Eu2Pd2Al (Fdd2)

This crystal was built from Sr2Pd2Al (Fdd2) by replacing Sr by Eu.

How was it computed?
We optimised the atoms and lattice with plane-wave PBEsol in VASP, keeping the symmetry. We then ran all-electron WC (FLEUR) on the result. For comparison we relaxed it with the machine-learned potential PET-OMat-S.

Computing times, on virtual CPUs of a shared Intel Xeon server
Method | k-points | One run
PBEsol (VASP) | 7×7×7 | not given
WC (FLEUR) | 7×7×7 | 41 min on 8 CPUs
PET-OMat-S | n/a | under 1 s on 1 CPU
One run is the wall time to compute the 10-atom cell from scratch, at fixed geometry with those k-points, plus any analysis of its bands, orbitals and charges, which differs between methods.

PBEsol: Without U the 4f levels lie too near the Fermi level. WC: The open 4f shell is treated as ordinary bands, which puts it at or too near the Fermi level, so gaps aren't realistic. The density of states is a broadened average over interpolated bands, and can be 20% or more from the value at the Fermi level itself. The spins were started parallel, and another order may lie lower.

What does the calculation predict?
Property | Method and value
Formation energy (eV/atom) | PBEsol gives −0.755, PET-OMat-S gives −0.756
Spin moment per atom (μB) | PBEsol gives 2.78, WC gives 2.78
Volume per atom (Å³) | PBEsol gives 21.91, PET-OMat-S gives 23.30
Bulk modulus (GPa) | PET-OMat-S gives 58
Density of states at E_F (states/eV per atom) | PBEsol gives 1.90, WC gives 1.59

It has no band gap in PBEsol, and the states at the Fermi level are mainly Eu f.

What is known of its stability?
At 0 K, PET-OMat-S finds no imaginary vibration in a supercell of 40 atoms.

Where are the atoms?
The crystal is orthorhombic (Fdd2). Its primitive cell in extended XYZ format, in Å:
10
Lattice="6.4447 -4.2253 -2.8576 2.7271 4.1595 -2.8576 9.1718 -0.0659 0" pbc="T T T"
Al 9.172 -0.066 -5.611
Al 4.586 -0.033 -1.325
Eu 9.446 1.745 -2.731
Eu 8.898 -1.877 -2.731
Eu 12.206 -1.072 -4.16
Eu 15.309 0.875 -4.16
Pd 5.779 -1.794 -2.731
Pd 12.564 1.662 -2.731
Pd 11.263 -0.458 -1.303
Pd 7.081 0.326 -1.303